Monoclinic Ag6GeCrS8 from first principles

Ag6GeCrS8 was modelled from Ag6GeMoS8 (Pm; itself made from Cu3AsS4 by substitution) by replacing Mo by Cr.

We optimised the atoms and lattice with plane-wave PBEsol in our DFT code, keeping the symmetry. We then ran LDA+U (VASP; U = 3.7 eV on Cr d) on the result. For comparison we relaxed it with the machine-learned potential PET-OMat-S.

Computing times, on virtual CPUs of a shared Intel Xeon (Granite Rapids) server
Method | k-points | One run
PBEsol (our DFT code) | 4×4×4 | 3.5 min on 2 CPUs
LDA+U (VASP) | 4×4×4 | not given
r2SCAN+rVV10 (our DFT code) | 4×4×4 | 4 min on 2 CPUs
PET-OMat-S | n/a | under 1 s on 1 CPU
One run is the wall time to compute the 16-atom cell from scratch, at fixed geometry with those k-points, plus any analysis of its bands, orbitals and charges, which differs between methods.

The properties listed below are for a state with no moment on Cr. The formation energy's elemental references include the S8 molecule.

The crystal is monoclinic (Pm). Its primitive cell in extended XYZ format, in Å:
16
Lattice="6.553 0 0.0472 0 7.6721 0 0.0494 0 6.7212" pbc="T T T"
S 2.591 1.962 4.52
S 5.836 1.739 2.235
S 5.836 5.933 2.235
S 2.591 5.711 4.52
S 2.451 3.836 0.906
S 5.911 0 6.002
S 2.075 0 1.232
S 5.504 3.836 5.551
Ge 3.277 3.836 5.532
Cr 6.544 0 1.263
Ag 6.536 3.836 1.052
Ag 3.386 1.949 2.158
Ag 3.386 5.723 2.158
Ag 0.132 5.761 4.513
Ag 3.445 0 5.807
Ag 0.132 1.911 4.513

Cr has 4 S at 2.08 to 2.11 Å; Ag has 4 S at 2.45 to 2.53 Å; Ge has 4 S at 2.23 to 2.24 Å.

At 0 K, PET-OMat-S finds no imaginary vibration in a supercell of 64 atoms.

Band gap (eV): PBEsol gives 0.20, LDA+U gives 0.28
Formation energy (eV/atom): PBEsol gives −0.233, PET-OMat-S gives −0.229
Volume per atom (Å³): PBEsol gives 21.12, PET-OMat-S gives 22.51
Bulk modulus (GPa): PET-OMat-S gives 52